Relaxed structures from a DFT study of Ru on Pb's site in PbTiO3 (P4mm)

They can include metastable forms and reference structures, such as a clean host or a free molecule. Learned potentials proposed many of the starting structures, and made any amorphous part.

A periodic cell (O36Pb11RuTi12, charge -2), relaxed in DD-RSH-CAM:
60
Lattice="7.6846 -3.8423 4.4826 3.8423 7.6846 -4.4826 -3.8423 7.6846 4.4826" pbc="T T T"
O 3.841 5.631 -2.831
Ru 3.838 7.682 -2.82
Ti 5.741 5.788 -2.386
O 1.996 1.995 -0.656
O 1.911 5.759 -0.679
O 5.786 5.78 -0.669
O 1.917 9.605 -0.659
Pb 3.857 7.697 -0.08
Pb 3.83 3.832 0.122
Pb 0 3.851 0.082
Pb 7.686 3.868 0.073
Pb -0.011 7.684 0.149
Pb 0.006 11.516 0.083
Pb 7.695 7.683 0.154
Pb 3.842 11.539 0.15
O 2.051 0.004 1.634
O 5.742 -0.007 1.639
O 7.666 1.886 1.625
O 3.858 1.954 1.614
O -0.004 2.05 1.644
O 5.794 3.846 1.633
O 9.471 3.843 1.649
O 1.924 3.855 1.605
O -0.009 5.738 1.627
O 7.678 5.771 1.632
O -0.003 9.624 1.632
O 1.928 11.517 1.637
O 3.848 5.717 1.707
O 1.854 7.681 1.699
O 5.817 7.695 1.724
O 3.848 9.643 1.724
Ti 1.905 1.912 2.086
Ti 5.762 1.931 2.086
Ti 9.621 1.94 2.086
Ti 9.624 5.74 2.105
Ti 1.941 5.765 2.103
Ti 5.755 5.775 2.117
Ti 1.941 9.599 2.109
Ti 5.754 9.594 2.179
O 5.69 -1.858 3.839
O 1.937 1.937 3.798
O 5.76 1.932 3.794
O -1.841 5.704 3.843
O 1.904 5.733 3.811
O 5.782 5.75 3.825
O 1.913 9.612 3.818
O 5.711 9.552 3.876
Pb 0.004 7.668 4.558
Pb 3.857 7.691 4.614
Pb 3.825 3.83 4.662
O 5.733 0.016 6.131
O 0.013 5.737 6.116
O 5.738 7.668 6.111
O 3.849 1.944 6.17
O 1.927 3.843 6.163
O 5.79 3.845 6.153
O 3.839 5.762 6.162
Ti 5.763 1.916 6.63
Ti 1.919 5.761 6.627
Ti 5.765 5.772 6.616

A periodic cell (O36Pb11RuTi12, charge +2), relaxed in DD-RSH-CAM:
60
Lattice="7.6846 -3.8423 4.4826 3.8423 7.6846 -4.4826 -3.8423 7.6846 4.4826" pbc="T T T"
Ru 4.143 7.683 -3.854
O 3.916 5.933 -2.849
Ti 5.818 5.673 -2.298
O 1.924 5.89 -0.709
O 1.928 9.485 -0.719
O 5.769 5.672 -0.589
O 1.474 1.427 -0.548
Pb 7.774 3.829 0.009
Pb -0.02 7.694 0.143
Pb 3.795 7.685 0.124
Pb 7.725 7.69 0.108
Pb -0.096 11.462 0.144
Pb -0.096 3.927 0.15
Pb 3.878 3.922 0.161
Pb 3.888 11.447 0.189
O 9.968 3.839 1.348
O 5.808 0.024 1.622
O 0.068 1.745 1.63
O 7.763 2.034 1.631
O 5.737 3.834 1.612
O 7.761 5.638 1.618
O 5.825 7.66 1.624
O 1.861 -0.002 1.745
O 3.817 1.898 1.683
O 1.851 3.859 1.713
O 3.825 5.74 1.67
O 1.931 7.689 1.707
O 3.838 9.614 1.68
O 1.869 11.513 1.718
O -0.07 5.827 1.81
O -0.062 9.54 1.831
Ti 5.806 1.942 2.067
Ti 9.621 1.897 2.075
Ti 5.782 5.758 2.062
Ti 9.616 5.785 2.065
Ti 5.778 9.577 2.112
Ti 1.968 2.016 2.17
Ti 1.866 5.796 2.176
Ti 1.869 9.578 2.19
O 5.809 -1.814 3.814
O 5.839 1.903 3.772
O 5.831 5.796 3.769
O 5.809 9.482 3.802
O 1.924 2.008 3.881
O 1.937 5.799 3.881
O -2.381 6.255 3.925
O 1.936 9.581 3.894
Pb 3.803 3.859 4.544
Pb 0.069 7.69 4.619
Pb 3.874 7.668 4.562
O 3.865 1.906 6.073
O 1.921 3.853 6.143
O 5.701 3.851 6.084
O 3.868 5.79 6.095
O -0.013 5.795 6.185
O 5.806 0.005 6.255
O 5.825 7.686 6.276
Ti 1.956 5.779 6.608
Ti 5.636 2.056 6.721
Ti 5.647 5.644 6.734

A periodic cell (O36Pb11RuTi12, charge +2, net moment 4 μB), relaxed in DD-RSH-CAM:
60
Lattice="7.6846 -3.8423 4.4826 3.8423 7.6846 -4.4826 -3.8423 7.6846 4.4826" pbc="T T T"
Ru 3.825 7.1 -4.045
O 3.835 5.491 -2.673
Ti 5.799 5.643 -2.275
O 1.947 9.574 -0.665
O 1.859 1.907 -0.604
O 1.866 5.742 -0.557
O 5.83 5.712 -0.568
Pb -0.066 3.849 0.132
Pb 7.696 3.855 0.133
Pb -0.027 7.676 0.138
Pb 7.697 7.694 0.097
Pb -0.02 11.33 0.139
Pb 3.874 11.445 0.137
Pb 3.809 3.855 0.165
Pb 3.857 7.708 0.185
O 1.495 -0.09 1.571
O 5.791 0.011 1.632
O 9.985 3.743 1.555
O 3.754 1.802 1.672
O 7.723 1.992 1.717
O -0.052 2.096 1.68
O 5.71 3.813 1.654
O 1.923 3.871 1.699
O 7.741 5.612 1.66
O 3.856 5.786 1.7
O 1.911 7.691 1.677
O -0.011 9.596 1.714
O 3.91 9.584 1.748
O 1.983 11.479 1.716
O -0.096 5.788 1.809
O 5.87 7.721 1.755
Ti 5.728 1.93 2.111
Ti 1.816 1.973 2.066
Ti 1.884 5.793 2.137
Ti 5.771 5.773 2.107
Ti 9.635 5.841 2.107
Ti 5.874 9.684 2.113
Ti 9.549 1.811 2.224
Ti 1.934 9.566 2.184
O 5.742 -1.88 3.822
O 1.811 1.91 3.779
O 5.73 1.921 3.814
O 5.8 5.74 3.816
O 1.943 5.832 3.845
O -2.463 6.139 3.846
O 6.282 9.976 3.836
O 1.893 9.538 3.887
Pb 3.831 3.924 4.48
Pb 3.775 7.627 4.611
Pb -0.017 7.714 4.587
O 3.812 2.004 5.958
O 1.863 3.858 6.079
O 5.725 3.857 6.087
O 3.81 5.752 6.112
O 5.634 0.069 6.246
O -0.068 5.854 6.175
O 5.696 7.651 6.198
Ti 5.65 2.035 6.601
Ti 1.914 5.777 6.611
Ti 5.705 5.746 6.669
